Relaxed structures: InGaPAs

The Ga and In atoms of InGaPAs were arranged in different patterns on the sites that they share. All patterns used one cell of 16 atoms with 8 of these sites, and the atoms and the lattice relaxed.

InGaPAs (C2), I212121 order, relaxed in PBE (VASP):
{"group": "C2", "cell": {"a": 8.251, "b": 11.74, "c": 5.834, "beta": 134.96}, "sites": [["As", "2a", 0, 0.8651, 0], ["As", "2b", 0, 0.6349, 0.5], ["Ga", "4c", 0.2368, 0.25, 0.9868], ["In", "4c", 0.25, 0, 0.5117], ["P", "2a", 0, 0.3648, 0], ["P", "2b", 0, 0.1353, 0.5]]}

InGaPAs (C2), I212121 order, relaxed in LDA (GPAW):
{"group": "C2", "cell": {"a": 8.079, "b": 11.475, "c": 5.714, "beta": 134.97}, "sites": [["As", "2a", 0, 0.8659, 0], ["As", "2b", 0, 0.6342, 0.5], ["Ga", "4c", 0.2387, 0.25, 0.9887], ["In", "4c", 0.25, 0, 0.5111], ["P", "2a", 0, 0.3657, 0], ["P", "2b", 0, 0.1343, 0.5]]}

InGaPAs (P1), P1 order with 58% unlike pairs, relaxed in PBE (VASP):
16
Lattice="-2.9186 -2.9204 -5.833 -2.9285 -2.9298 5.8426 -5.8534 5.8564 0.0002" pbc="T T T"
In -4.431 -2.95 -2.916
In -7.27 0.035 -2.912
As -3.061 1.472 -1.486
P -5.779 -1.39 -1.418
P -5.77 4.328 -1.376
As -8.786 1.459 -1.311
In -7.336 -2.828 0.006
Ga -10.211 -0.095 0.018
Ga -4.404 -0.05 -0.007
Ga -7.29 2.98 0.009
P -2.918 -1.455 1.316
As -5.787 -4.473 1.381
As -5.915 1.4 1.433
P -8.786 -1.317 1.495
In -4.293 -2.948 2.921
Ga -7.414 0.031 2.935

InGaPAs (Pc), P1 order with 50% unlike pairs, relaxed in PBE (VASP):
{"group": "Pc", "cell": {"a": 7.147, "b": 8.29, "c": 7.147, "beta": 109.45}, "sites": [["As", "2a", 0.009, 0.1127, 0.2405], ["As", "2a", 0.4899, 0.3638, 0.2607], ["Ga", "2a", 0.3831, 0.111, 0.3805], ["Ga", "2a", 0.8698, 0.1223, 0.8667], ["In", "2a", 0.3687, 0.3593, 0.8701], ["In", "2a", 0.8804, 0.3729, 0.3806], ["P", "2a", 0.5094, 0.1112, 0.7414], ["P", "2a", 0.9896, 0.362, 0.7594]]}

InGaPAs (C2), C2 order, relaxed in PBE (VASP):
{"group": "C2", "cell": {"a": 8.273, "b": 11.681, "c": 8.284, "beta": 90.03}, "sites": [["As", "2a", 0, 0.7552, 0], ["As", "2b", 0, 0.2453, 0.5], ["As", "4c", 0.2405, 0.5, 0.7387], ["Ga", "4c", 0.0057, 0.3751, 0.2514], ["Ga", "4c", 0.2425, 0.6232, 0.4943], ["In", "4c", 0.0066, 0.8756, 0.7351], ["In", "4c", 0.2434, 0.1258, 0.9933], ["P", "2a", 0, 0.2647, 0], ["P", "2b", 0, 0.7356, 0.5], ["P", "4c", 0.2391, 0.5, 0.2627]]}

InGaPAs (C2), C2 order, relaxed in LDA (GPAW):
{"group": "C2", "cell": {"a": 8.096, "b": 11.431, "c": 8.105, "beta": 90.02}, "sites": [["As", "2a", 0, 0.7548, 0], ["As", "2b", 0, 0.2457, 0.5], ["As", "4c", 0.2411, 0.5, 0.7395], ["Ga", "4c", 0.005, 0.3749, 0.2517], ["Ga", "4c", 0.2441, 0.6238, 0.4951], ["In", "4c", 0.0061, 0.8756, 0.7361], ["In", "4c", 0.2436, 0.1254, 0.9938], ["P", "2a", 0, 0.2634, 0], ["P", "2b", 0, 0.7368, 0.5], ["P", "4c", 0.24, 0.5, 0.2616]]}
